Relaxed structures: InGa3P2As2

One point defect at a time was put into InGa3P2As2: Ga-on-P antisite (site 3 of 4); As-on-P antisite (site 3 of 4); As interstitial. The perfect cell has 48 atoms. Its lattice was held, and the atoms relaxed.

InGa3P2As2 (R3m), relaxed in r2SCAN:
{"group": "R3m", "cell": {"a": 4.003, "c": 78.978}, "sites": [["As", "3a", 0, 0, 0.3474], ["As", "3a", 0, 0, 0.5924], ["As", "3a", 0, 0, 0.8453], ["As", "3a", 0, 0, 0.9672], ["Ga", "3a", 0, 0, 0.1234], ["Ga", "3a", 0, 0, 0.2486], ["Ga", "3a", 0, 0, 0.3783], ["Ga", "3a", 0, 0, 0.6234], ["Ga", "3a", 0, 0, 0.7508], ["Ga", "3a", 0, 0, 0.8761], ["In", "3a", 0, 0, 0.0005], ["In", "3a", 0, 0, 0.4983], ["P", "3a", 0, 0, 0.0934], ["P", "3a", 0, 0, 0.2187], ["P", "3a", 0, 0, 0.4661], ["P", "3a", 0, 0, 0.7208]]}

A neutral Ga-on-P antisite (site 3 of 4) in InGa3P2As2 (R3m), 48-atom cell, spin-polarized, relaxed in r2SCAN:
48
Lattice="0 -6.9329 0 -6.0041 3.4664 0 2.0014 -1.1555 -26.3261" pbc="T T T"
As 0.001 -4.622 -23.725
As -2.001 -1.156 -23.711
As -4.002 2.31 -23.725
Ga -2 -5.775 -22.9
Ga -4.004 -2.313 -22.9
Ga 0.003 -2.313 -22.9
As -2.001 -5.776 -20.453
As -4.004 -2.312 -20.453
As 0 -2.311 -20.453
Ga -2.001 -3.466 -19.631
Ga -4.002 0 -19.634
Ga 0 0 -19.631
P -2.001 -3.466 -17.27
P -4.003 0 -17.274
P 0 0 -17.27
Ga 0.001 -4.621 -16.544
Ga -2.003 -1.155 -16.544
Ga -4.003 2.31 -16.544
As 0.009 -4.616 -14.11
As -2.012 -1.149 -14.11
As -4.003 2.3 -14.11
In -1.991 -5.771 -13.032
In -4.003 -2.323 -13.032
In -0.012 -2.304 -13.033
P -1.988 -5.768 -10.489
P -4.004 -2.328 -10.489
P -0.017 -2.301 -10.49
Ga -4.006 0.002 -9.842
Ga -2.003 -3.466 -9.719
Ga -0.001 0.001 -9.719
P 0 -6.932 -7.361
P -2.002 -3.467 -7.361
Ga -3.999 -0.002 -7.321
Ga -0.055 -4.651 -6.657
Ga -4.005 -4.56 -6.657
Ga -1.951 -1.185 -6.659
P -4.001 -4.611 -4.273
P -0.009 -4.629 -4.273
P -1.987 -1.164 -4.273
Ga -4 -2.303 -3.553
Ga 0.009 -2.316 -3.551
Ga -2.007 1.149 -3.553
As -4.002 -2.305 -1.103
As 0.007 -2.315 -1.101
As -2.006 1.152 -1.103
In -2.001 -3.467 -0.028
In -4.002 -0.001 -0.007
In 0.001 0 -0.028

A neutral Ga-on-P antisite (site 3 of 4) in InGa3P2As2 (R3m), 48-atom cell, spin-polarized, relaxed in PBEsol (doubtful):
48
Lattice="0 -6.915 0 -5.9886 3.4575 0 1.9962 -1.1525 -26.2531" pbc="T T T"
As 0 -4.61 -23.667
As -3.993 2.305 -23.667
As -1.997 -1.152 -23.646
Ga -1.996 -5.758 -22.84
Ga -3.996 -2.307 -22.84
Ga 0.003 -2.307 -22.84
As -1.995 -5.761 -20.395
As -3.993 -2.307 -20.395
As 0.001 -2.306 -20.394
Ga -1.996 -3.457 -19.571
Ga -3.991 -0.001 -19.575
Ga 0 -0.001 -19.571
P -1.996 -3.457 -17.213
P -3.991 -0.001 -17.219
P 0 0 -17.213
Ga 0.002 -4.61 -16.494
Ga -1.997 -1.152 -16.493
Ga -3.992 2.303 -16.494
As 0.013 -4.602 -14.06
As -2.01 -1.144 -14.06
As -3.992 2.29 -14.06
In -1.983 -5.754 -12.967
In -3.993 -2.321 -12.967
In -0.013 -2.297 -12.968
P -1.982 -5.754 -10.444
P -3.993 -2.321 -10.444
P -0.015 -2.296 -10.444
Ga -3.993 0 -9.769
Ga -1.996 -3.457 -9.688
Ga 0 0 -9.688
P -1.996 -3.457 -7.333
Ga -3.992 0 -7.293
P 0 0 -7.333
Ga -3.992 -4.561 -6.666
Ga -0.043 -4.635 -6.666
Ga -1.953 -1.177 -6.665
P -3.993 -4.597 -4.276
P -0.012 -4.616 -4.276
P -1.985 -1.159 -4.276
Ga -3.993 -2.295 -3.57
Ga 0.008 -2.31 -3.57
Ga -2.005 1.148 -3.57
As -3.993 -2.295 -1.115
As 0.009 -2.31 -1.115
As -2.005 1.148 -1.115
In -1.996 -3.457 -0.036
In -3.992 0 -0.006
In 0 0 -0.036

A neutral As-on-P antisite (site 3 of 4) in InGa3P2As2 (R3m), 48-atom cell, relaxed in r2SCAN:
48
Lattice="0 -6.9329 0 -6.0041 3.4664 0 2.0014 -1.1555 -26.3261" pbc="T T T"
As 0.001 -4.622 -23.727
As -2.001 -1.156 -23.718
As -4.002 2.311 -23.727
Ga -2.001 -5.776 -22.904
Ga -4.004 -2.312 -22.904
Ga 0.002 -2.312 -22.904
As -2.001 -5.777 -20.457
As -4.003 -2.311 -20.457
As 0 -2.311 -20.457
Ga -2.001 -3.466 -19.635
Ga -4.003 0 -19.637
Ga 0 0 -19.635
P -2.001 -3.466 -17.275
P -4.003 0 -17.278
P 0 0 -17.275
Ga 0.001 -4.621 -16.549
Ga -2.002 -1.155 -16.548
Ga -4.003 2.31 -16.549
As 0.005 -4.619 -14.115
As -2.007 -1.152 -14.115
As -4.003 2.305 -14.115
In -1.994 -5.773 -13.045
In -4.003 -2.319 -13.045
In -0.007 -2.307 -13.045
P -1.994 -5.774 -10.499
P -4.003 -2.319 -10.499
P -0.007 -2.307 -10.499
Ga -4.003 0 -9.803
Ga -2.001 -3.467 -9.75
Ga 0 0 -9.75
P -2.001 -3.466 -7.378
As -4.003 0 -7.371
P 0 0 -7.378
Ga -0.049 -4.651 -6.617
Ga -4.003 -4.565 -6.617
Ga -1.952 -1.184 -6.617
P -4.003 -4.613 -4.255
P -0.007 -4.626 -4.255
P -1.994 -1.16 -4.255
Ga -4.003 -2.309 -3.528
Ga 0.002 -2.312 -3.528
Ga -2.003 1.154 -3.528
As -4.003 -2.306 -1.093
As 0.004 -2.313 -1.094
As -2.006 1.153 -1.093
In -2.002 -3.466 -0.027
In -4.003 0 -0.014
In 0 0 -0.027

A neutral As-on-P antisite (site 3 of 4) in InGa3P2As2 (R3m), 48-atom cell, relaxed in PBEsol (doubtful: it relaxed to a cell whose proportions differ from the given one's by over 8%):
48
Lattice="0 -6.915 0 -5.9886 3.4575 0 1.9962 -1.1525 -26.2531" pbc="T T T"
As 0 -4.61 -23.665
As -1.997 -1.152 -23.654
As -3.993 2.305 -23.665
Ga -1.996 -5.76 -22.842
Ga -3.995 -2.306 -22.842
Ga 0.001 -2.306 -22.842
As -1.995 -5.762 -20.399
As -3.992 -2.306 -20.399
As 0.001 -2.305 -20.399
Ga -1.996 -3.457 -19.577
Ga -3.992 -0.001 -19.579
Ga 0 -0.001 -19.577
P -1.996 -3.457 -17.221
P -3.992 0 -17.225
P 0 0 -17.221
Ga 0.001 -4.61 -16.502
Ga -1.997 -1.152 -16.501
Ga -3.992 2.304 -16.502
As 0.006 -4.606 -14.072
As -2.003 -1.149 -14.071
As -3.992 2.298 -14.072
In -1.988 -5.758 -13.001
In -3.993 -2.315 -13.001
In -0.008 -2.3 -13.001
P -1.989 -5.758 -10.468
P -3.992 -2.313 -10.468
P -0.007 -2.301 -10.468
Ga -3.992 0 -9.781
Ga -1.996 -3.458 -9.726
Ga 0 0 -9.726
P -1.996 -3.458 -7.36
As -3.992 0 -7.351
P 0 0 -7.36
Ga -3.992 -4.55 -6.603
Ga -0.052 -4.64 -6.603
Ga -1.945 -1.182 -6.603
P -3.993 -4.601 -4.245
P -0.008 -4.614 -4.245
P -1.989 -1.157 -4.245
Ga -3.993 -2.302 -3.525
Ga 0.002 -2.306 -3.525
Ga -1.999 1.151 -3.525
As -3.992 -2.299 -1.094
As 0.005 -2.308 -1.094
As -2.001 1.15 -1.094
In -1.996 -3.457 -0.028
In -3.993 0 -0.012
In 0 0 -0.028

A neutral As interstitial in InGa3P2As2 (R3m), 48-atom cell, relaxed in r2SCAN:
49
Lattice="0 -6.9329 0 -6.0041 3.4664 0 2.0014 -1.1555 -26.3261" pbc="T T T"
In -1.858 -1.063 -26.123
In -1.141 -5.125 -25.971
In 0.857 -1.72 -25.96
As -0.34 -4.579 -23.522
As -2.342 -1.178 -23.534
As 1.716 -1.189 -23.532
Ga 1.663 -5.792 -22.788
Ga -0.316 -2.272 -22.68
Ga -2.283 1.123 -22.692
As -4.227 -2.322 -20.347
As -0.217 -2.316 -20.274
As -2.22 1.142 -20.282
Ga -2.218 -3.469 -19.521
Ga -4.208 -0.021 -19.515
Ga -0.196 0.001 -19.503
P -2.124 -3.454 -17.182
P -4.12 0.006 -17.178
P -0.114 0.014 -17.169
Ga -0.105 -4.606 -16.482
Ga -2.105 -1.144 -16.482
Ga -4.105 2.322 -16.481
As -3.97 -4.591 -14.074
As 0.031 -4.583 -14.078
As -1.971 -1.125 -14.075
In -1.953 -5.745 -13.042
In -3.964 -2.277 -13.038
In 0.044 -2.273 -13.033
P -1.776 -5.715 -10.53
P -3.793 -2.245 -10.523
P 0.215 -2.247 -10.519
Ga 0.231 -6.873 -9.807
Ga -1.78 -3.403 -9.835
Ga -3.764 0.074 -9.834
P 0.307 -6.858 -7.458
P -1.7 -3.392 -7.501
P -3.681 0.091 -7.499
Ga 0.333 -4.518 -6.828
Ga -1.694 -1.095 -6.781
Ga -3.674 -4.541 -6.749
P -5.553 -1.01 -4.511
P -3.543 -4.53 -4.389
P -1.602 -1.095 -4.435
Ga -1.474 -5.719 -3.856
Ga -3.593 -2.211 -3.667
Ga -5.557 1.289 -3.737
As -1.524 -3.497 -1.623
As -0.673 -5.716 -1.517
As -4.327 -2.1 -1.29
As -5.654 1.377 -1.232

A neutral As interstitial in InGa3P2As2 (R3m), 48-atom cell, relaxed in PBEsol:
49
Lattice="0 -6.915 0 -5.9886 3.4575 0 1.9962 -1.1525 -26.2531" pbc="T T T"
In -1.873 -1.107 -26.071
In -1.122 -5.168 -25.928
In 0.831 -1.766 -25.86
As -0.308 -4.545 -23.496
As -2.313 -1.161 -23.48
As 1.742 -1.17 -23.473
Ga 1.674 -5.76 -22.735
Ga -0.288 -2.247 -22.625
Ga -2.24 1.138 -22.647
As -4.203 -2.312 -20.297
As -0.203 -2.309 -20.22
As -2.197 1.142 -20.235
Ga -2.202 -3.459 -19.469
Ga -4.183 -0.018 -19.464
Ga -0.182 0.003 -19.449
P -2.111 -3.444 -17.133
P -4.1 0.008 -17.13
P -0.105 0.015 -17.118
Ga -0.098 -4.592 -16.44
Ga -2.093 -1.14 -16.438
Ga -4.088 2.317 -16.435
As -3.95 -4.578 -14.03
As 0.04 -4.568 -14.036
As -1.958 -1.122 -14.032
In -1.938 -5.729 -12.995
In -3.947 -2.27 -12.991
In 0.051 -2.266 -12.985
P -1.775 -5.702 -10.492
P -3.787 -2.241 -10.485
P 0.211 -2.242 -10.481
Ga 0.225 -6.856 -9.773
Ga -1.78 -3.395 -9.805
Ga -3.761 0.071 -9.802
P -1.704 -3.386 -7.473
P -3.683 0.087 -7.469
P 0.296 -6.842 -7.427
Ga 0.319 -4.51 -6.796
Ga -1.702 -1.095 -6.76
Ga -3.674 -4.532 -6.73
P -5.559 -1.017 -4.477
P -3.549 -4.519 -4.375
P -1.616 -1.094 -4.416
Ga -1.502 -5.706 -3.827
Ga -3.597 -2.212 -3.651
Ga -5.562 1.28 -3.74
As -1.543 -3.426 -1.688
As -0.74 -5.687 -1.481
As -4.352 -2.145 -1.278
As -5.614 1.417 -1.235
